Computed properties of ScNaSn (F-43m)

This crystal was built from ScAuSn (F-43m) by replacing Au by Na.

Method
Structure relaxed by PBE in the program GPAW. Relaxed separately: the machine-learned potential PET-MAD-S 1.6, r2SCAN (VASP) and PBEsol (Quantum ESPRESSO).

Computing times, on virtual CPUs of a shared server
Method | k-points | One run
PBE (GPAW) | 10×10×10 | 61 s on 2 CPUs
PBEsol (Quantum ESPRESSO) | 10×10×10 | not given
r2SCAN (VASP) | 10×10×10 | not given
PET-MAD-S 1.6 | n/a | under 1 s on 1 CPU
One run is the wall time to compute the 3-atom cell from scratch, at fixed geometry with those k-points, plus any analysis of its bands, orbitals and charges, which differs between methods.

A machine-learned potential finds that this structure, once disturbed, distorts and gains at least 408 meV per atom. The density of states is a broadened average over interpolated bands, and can be 20% or more from the value at the Fermi level itself. The Fermi velocity is from interpolated bands, which at times puts it 10 to 20% too low.

Structure
The crystal is cubic (F-43m). Its primitive cell in extended XYZ format, in Å:
3
Lattice="0 3.3925 3.3925 3.3925 0 3.3925 3.3925 3.3925 0" pbc="T T T"
Sc 3.393 3.393 3.393
Sn 0 0 0
Na 5.089 5.089 5.089

Properties
Property | Method and value
Formation energy (eV/atom) | PBE gives 0.169, PET-MAD-S 1.6 gives 0.126, PBEsol gives 0.160
Volume per atom (Å³) | PBE gives 26.03, PET-MAD-S 1.6 gives 25.65, r2SCAN gives 25.56, PBEsol gives 24.93
Density of states at E_F (states/eV per atom) | PBE gives 0.24, r2SCAN gives 0.16, PBEsol gives 0.23
Highest phonon at Γ (cm⁻¹) | PBE gives 246, PET-MAD-S 1.6 gives 255
Mean Fermi velocity (10⁵ m/s) | PBE gives 4.1, r2SCAN gives 4.5, PBEsol gives 4.3

It has no band gap in PBE, and the states at the Fermi level are mainly Sc d.

Stability
At 0 K, PBE finds it unstable against strain. In PBE it is unstable against its elements.